Relaxed structures: CdSe

In CdSe, every Se atom was replaced by S or Te. Each began in the structure of CdSe, and the atoms and the lattice relaxed within its symmetry.

CdS (P63mc), held on the lattice of CdSe, relaxed in r2SCAN (VASP):
{"group": "P6_3mc", "cell": {"a": 4.343, "c": 7.084}, "sites": [["Cd", "2b", "1/3", "2/3", 0.9996], ["S", "2b", "1/3", "2/3", 0.3763]]}
